Relaxed structures: TaNbN

One point defect at a time was put into TaNbN: N vacancy (site 2 of 2); Ta vacancy. The perfect cell has 27 atoms. Its lattice was held, and the atoms relaxed.

A neutral N vacancy (site 2 of 2) in TaNbN (P31m), 27-atom cell, relaxed in r2SCAN (VASP):
{"group": "R3m", "cell": {"a": 9.177, "c": 14.876}, "sites": [["N", "3a", 0, 0, 0.3348], ["N", "3a", 0, 0, 0.6638], ["N", "18c", 0.0007, 0.3354, 0.5011], ["Nb", "9b", 0.2199, 0.4397, 0.748], ["Nb", "9b", 0.2211, 0.1105, 0.4179], ["Nb", "9b", 0.2219, 0.4438, 0.4135], ["Ta", "9b", 0.1095, 0.5547, 0.5852], ["Ta", "9b", 0.1106, 0.2212, 0.5819], ["Ta", "9b", 0.1111, 0.5555, 0.9185]]}

A neutral N vacancy (site 2 of 2) in TaNbN (P31m), 27-atom cell, relaxed in PBEsol (VASP):
{"group": "R3m", "cell": {"a": 9.115, "c": 14.8}, "sites": [["N", "3a", 0, 0, 0.3346], ["N", "3a", 0, 0, 0.6648], ["N", "18c", 0.0005, 0.3349, 0.5006], ["Nb", "9b", 0.2202, 0.4404, 0.7484], ["Nb", "9b", 0.2215, 0.1107, 0.4176], ["Nb", "9b", 0.2219, 0.4438, 0.4143], ["Ta", "9b", 0.1101, 0.555, 0.585], ["Ta", "9b", 0.1108, 0.2216, 0.5823], ["Ta", "9b", 0.111, 0.5555, 0.918]]}
